Relaxed structures: SmMn6Ge6

In SmMn6Ge6, one Ge atom in 18 (site 2 of 3) was replaced by Al, Si or As. All runs used one cell of 39 atoms, in which the atoms and the lattice relaxed.

SmMn6Ge6 (started in P6/mmm), spin-polarized, relaxed in PBEsol (doubtful):
{"group": "P-31m", "cell": {"a": 5.102, "c": 8.063}, "sites": [["Ge", "2c", "1/3", "2/3", 0], ["Ge", "2d", "1/3", "2/3", 0.5], ["Ge", "2e", 0, 0, 0.3453], ["Mn", "6k", 0, 0.4999, 0.2516], ["Sm", "1a", 0, 0, 0]]}

Al substituting for Ge (site 2 of 3) in SmMn6Ge6 (P6/mmm), 1 in 18, spin-polarized, relaxed in PBEsol:
{"group": "R32", "cell": {"a": 8.823, "c": 24.272}, "sites": [["Al", "3a", 0, 0, 0], ["Ge", "3b", 0, 0, 0.5], ["Ge", "6c", 0, 0, 0.1674], ["Ge", "6c", 0, 0, 0.3334], ["Ge", "9d", 0, 0.3256, 0], ["Ge", "9e", 0, 0.3326, 0.5], ["Ge", "18f", 0, 0.6697, 0.9485], ["Mn", "18f", 0.0001, 0.1673, 0.0843], ["Mn", "18f", 0.001, 0.167, 0.416], ["Mn", "18f", 0.0011, 0.1674, 0.2509], ["Sm", "9e", 0, 0.6666, 0.5]]}
